Tetragonal Pd4NiIn5 from first principles

The starting structure is a calculated one from the Alexandria database (agm006116645).

We optimised the atoms and lattice with plane-wave r2SCAN in our DFT code, keeping the symmetry. For comparison we relaxed it with PBEsol (our DFT code) and the machine-learned potential PET-OMat-S.

Computing times, on virtual CPUs of a shared AMD EPYC server
Method | k-points | One run
r2SCAN (our DFT code) | 10×10×2 | 60 s on 1 CPU
r2SCAN (VASP) | 10×10×2 | not given
PBEsol (our DFT code) | 10×10×2 | 43 s on 1 CPU
v2-sregTM (VASP) | 10×10×2 | not given
r2SCAN+rVV10 (our DFT code) | 10×10×2 | 40 s on 1 CPU
HSE06 (our DFT code) | 10×10×2 | 38 s on 8 CPUs
PET-OMat-S | n/a | under 1 s on 1 CPU
One run is the wall time to compute the 10-atom cell from scratch, at fixed geometry with those k-points, plus any analysis of its bands, orbitals and charges, which differs between methods.

The properties listed below are for a state with no moment on Ni. The density of states is a broadened average over interpolated bands, and can be 20% or more from the value at the Fermi level itself.

The crystal is tetragonal (P4/mmm). Its primitive cell in JSON:
{"lattice_angstrom": [[3.2148, 0.0, 0.0], [0.0, 3.2148, 0.0], [0.0, 0.0, 16.4399]], "species": ["Ni", "Pd", "Pd", "Pd", "Pd", "In", "In", "In", "In", "In"], "fractional": [[0.0, 0.0, 0.0], [0.0, 0.0, 0.1928], [0.0, 0.0, 0.8072], [0.0, 0.0, 0.3976], [0.0, 0.0, 0.6024], [0.5, 0.5, 0.5], [0.5, 0.5, 0.0914], [0.5, 0.5, 0.9086], [0.5, 0.5, 0.2954], [0.5, 0.5, 0.7046]]}

Property | r2SCAN | PBEsol | PET-OMat-S
Formation energy (eV/atom) | −0.472 | −0.444 | −0.410
Volume per atom (Å³) | 16.99 | 16.70 | 17.60
Bulk modulus (GPa) | n/a | 138 | 105
Density of states at E_F (states/eV per atom) | 0.33 | 0.36 | n/a
Highest phonon at Γ (cm⁻¹) | n/a | 171 | 159

It has no band gap in r2SCAN. It has none in HSE06 either.

At 0 K, PBEsol finds no imaginary vibration at the zone centre.